Relaxed structures: In3GaNAs3

In In3GaNAs3, a fraction x of the N atoms was replaced by P. Every composition used one cell of 16 atoms with 2 of these sites, and the atoms and the lattice relaxed.

In3GaNAs3 (P1), relaxed in r2SCAN (VASP):
16
Lattice="-6.7005 2.0242 -0.0098 0.0001 8.097 -0.0001 1.2082 -4.0484 -6.9108" pbc="T T T"
As 1.069 0.001 -6.801
As 1.069 4.049 -6.801
In -4.525 0.001 -5.65
In -4.525 4.049 -5.65
N -2.366 0 -5.315
N -2.365 4.049 -5.315
In -1.92 2.024 -4.209
In -1.92 6.073 -4.209
As 0.611 -2.025 -3.575
As 0.611 2.024 -3.576
In -5.574 2.023 -2.11
In -5.574 6.072 -2.11
As -3 2.024 -1.599
As -3 6.073 -1.599
Ga -2.612 4.048 -0.146
Ga -2.612 8.097 -0.147

In3GaNAs3 (P1), relaxed in PBEsol (VASP):
16
Lattice="-6.6916 2.0125 -0.0105 0.0014 8.0546 -0.0004 1.2053 -4.0267 -6.8867" pbc="T T T"
As 1.058 0.003 -6.773
As 1.059 4.03 -6.773
In -4.506 0.001 -5.629
In -4.505 4.029 -5.63
N -2.36 0 -5.292
N -2.359 4.027 -5.292
In -1.925 2.013 -4.201
In -1.925 6.041 -4.202
As 0.607 -2.014 -3.572
As 0.607 2.013 -3.572
In -5.562 2.012 -2.098
In -5.561 6.039 -2.098
As -2.988 2.013 -1.6
As -2.987 6.04 -1.6
Ga -2.618 4.026 -0.142
Ga -2.617 8.053 -0.142

In6Ga2PNAs6 (P1), relaxed in PBEsol (VASP):
16
Lattice="-6.8111 2.0618 -0.0198 -0.0058 8.2281 0.0011 1.2204 -4.1158 -7.0183" pbc="T T T"
As 1.101 0.049 -6.982
As 1.046 4.062 -6.944
In -4.908 0.007 -5.772
In -4.607 4.117 -5.743
N -2.421 4.114 -5.393
P -2.436 0.003 -5.349
In -1.92 2.258 -4.15
In -1.941 5.974 -4.148
As -6.154 4.145 -3.641
As 0.584 6.12 -3.54
In -5.681 2.073 -2.18
In -5.556 6.14 -2.144
As -3.069 2.052 -1.646
As -3.016 6.203 -1.645
Ga -2.545 4.138 -0.401
Ga -2.647 8.223 -0.124

In3GaPAs3 (P1), relaxed in r2SCAN (VASP):
16
Lattice="-6.975 2.1016 -0.0121 -0.0003 8.4057 0 1.2558 -4.2029 -7.1771" pbc="T T T"
In -5.037 0 -5.881
In -5.037 4.202 -5.881
P -2.503 0 -5.494
P -2.504 4.203 -5.494
In -1.926 2.102 -4.096
In -1.926 6.305 -4.096
As -6.319 -0.001 -3.614
As -6.319 4.202 -3.614
In -5.7 2.101 -2.209
In -5.7 6.303 -2.209
As -3.112 2.103 -1.681
As -3.113 6.305 -1.681
Ga -2.571 4.204 -0.4
Ga -2.571 8.407 -0.4
As -0.139 4.202 -0.005
As -0.139 8.405 -0.005

In3GaPAs3 (P1), relaxed in PBEsol (VASP):
16
Lattice="-6.9565 2.0953 -0.0117 -0.0003 8.3801 0.0001 1.2529 -4.1902 -7.1537" pbc="T T T"
In -5.017 0 -5.86
In -5.017 4.19 -5.86
P -2.496 0 -5.474
P -2.496 4.19 -5.474
In -1.924 2.095 -4.084
In -1.924 6.285 -4.084
As -6.304 0.001 -3.604
As -6.305 4.191 -3.604
In -5.685 2.096 -2.201
In -5.685 6.286 -2.201
As -3.104 2.095 -1.678
As -3.104 6.285 -1.678
Ga -2.566 4.19 -0.398
Ga -2.566 8.38 -0.398
As -0.138 4.19 -0.003
As -0.138 8.38 -0.003
